Relaxed structures from a DFT study of 3C-SiC (F-43m) with Te on 6.25% of the C sites (3.0×10²¹ cm⁻³); periodic array of neutral dopants, at the undoped r2SCAN lattice

They can include metastable forms, forms that only their symmetry keeps from distorting, and reference structures, such as a clean host or a free molecule. Many lattices were held, and may come from another functional.

A doped cell (Si16C15Te), relaxed in r2SCAN on the undoped crystal's lattice:
{"group": "I-43m", "cell": {"a": 8.713}, "sites": [["C", "6b", 0, 0, 0.5], ["C", "24g", 0.001, 0.2557, 0.2557], ["Si", "8c", 0.157, 0.157, 0.843], ["Si", "24g", 0.1223, 0.1223, 0.3753], ["Te", "2a", 0, 0, 0]]}
